Crystal record: Ba6IrMn5O18 (P3m1)

The starting structure is that of Ba6Ti5PtO18 (P3m1), with Ti replaced by Mn, and Pt replaced by Ir.

VASP relaxed the atoms and the lattice in PBE+U, with PBE PAW potentials (O, Mn_pv, Ba_sv_GW, Ir), a 520 eV cutoff, Gaussian smearing of 0.05 eV, U = 3.9 eV on Mn d and 5×5×2 k-points along the computed cell's own vectors. r2SCAN was run once at that geometry, with no U, from the same starting spins. The spins are collinear and spin–orbit coupling is left out, so no moment has an orbital part. An atom's moment is the part within a sphere round it, so the atoms' moments needn't add up to the cell's. In a test, such moments on V to Ni lay typically 0.2 to 0.4 μB from measured ordered moments. In a test, a search of spin orders like the one below ended with antiparallel spins for three in four known antiferromagnets, and with parallel ones for seven in eight ferromagnets.

Computing times, on virtual CPUs of a shared server
Method | k-points | Work | Runs | Total CPU time
PBE+U (VASP) | 5×5×2 | 1 cell of 30 atoms, relaxed | 5 | 13 h
r2SCAN (VASP) | 5×5×2 | 1 cell of 30 atoms, fixed geometry | 1 | 2.7 h
A total includes any relaxation, mostly from another method's geometry, and further runs for band edges, spin states, other properties or references, whose cells and meshes can differ.

In a metal, r2SCAN tends to overstate moments. The PBE+U formation energy is against the pure elements, each relaxed by the same method but with no U on Mn. It includes the fitted corrections of Wang et al. (2021) that the Materials Project uses: −0.687 eV for each O and −1.668 eV for each Mn. In a test on known compounds, such values lay typically 0.05 eV per atom from measured enthalpies, and over 0.18 in one case of ten. It doesn't show whether the crystal is stable against other compounds.

The crystal is trigonal (P3m1). Its 30-atom cell in fractional coordinates:
a, b, c = 5.754, 5.754, 14.15 Å; α, β, γ = 90°, 90°, 120°
O 0.5027 0.0054 0.5826
O 0.5027 0.4973 0.5826
O 0.9946 0.4973 0.5826
O 0.1646 0.3291 0.4149
O 0.1646 0.8354 0.4149
O 0.6709 0.8354 0.4149
O 0.166 0.3321 0.0828
O 0.166 0.834 0.0828
O 0.6679 0.834 0.0828
O 0.5012 0.0023 0.9165
O 0.5012 0.4988 0.9165
O 0.9977 0.4988 0.9165
O 0.8141 0.6283 0.7506
O 0.8141 0.1859 0.7506
O 0.3717 0.1859 0.7506
O 0.8501 0.7001 0.2502
O 0.8501 0.1499 0.2502
O 0.2999 0.1499 0.2502
Mn 0.3333 0.6667 0.5104
Mn 0.3333 0.6667 0.9969
Mn 0.6667 0.3333 0.6589
Mn 0.6667 0.3333 0.8447
Mn 0 0 0.1477
Ba 0 0 0.6013
Ba 0.6667 0.3333 0.4184
Ba 0.6667 0.3333 0.0819
Ba 0 0 0.9078
Ba 0.3333 0.6667 0.7541
Ba 0.3333 0.6667 0.2432
Ir 0 0 0.3417

Spin moments in μB, in the same order of atoms:
PBE+U: −0.04 −0.04 −0.04 0.20 0.20 0.20 −0.05 −0.05 −0.05 −0.06 −0.06 −0.06 −0.16 −0.16 −0.16 0.05 0.05 0.05 3.99 3.85 3.34 3.27 3.35 0.00 0.01 0.00 0.00 0.00 0.01 1.25
r2SCAN: 0.04 0.04 0.04 0.24 0.24 0.24 0.03 0.03 0.03 0.03 0.03 0.03 −0.07 −0.07 −0.07 0.08 0.08 0.08 3.64 3.55 3.08 3.00 3.02 0.00 0.00 0.00 0.00 0.00 0.01 1.43

Net spin moment of the 30-atom cell: PBE+U gives 19.55 μB, r2SCAN gives 19.53 μB
Formation energy: PBE+U gives −2.402 eV/atom
Volume: PBE+U gives 13.53 Å³ per atom

In PBE+U the state given has parallel spins, and no gap or one of under 0.1 eV. Its spins started with sizes of 5 μB on Mn and 1 μB on Ir. The crystal was first relaxed from a start with parallel spins, and two other patterns of signs were then tried at that geometry. The first state is the one given. The nearest other had antiparallel spins that don't cancel, with a net moment of 0.75 μB for this cell, and lay 16 meV per atom of Ir or Mn above it. An order that wasn't tried may lie lower. The relaxation kept the symmetry of the atoms and their starting spins. Any distortions of under 0.02 Å were then averaged out.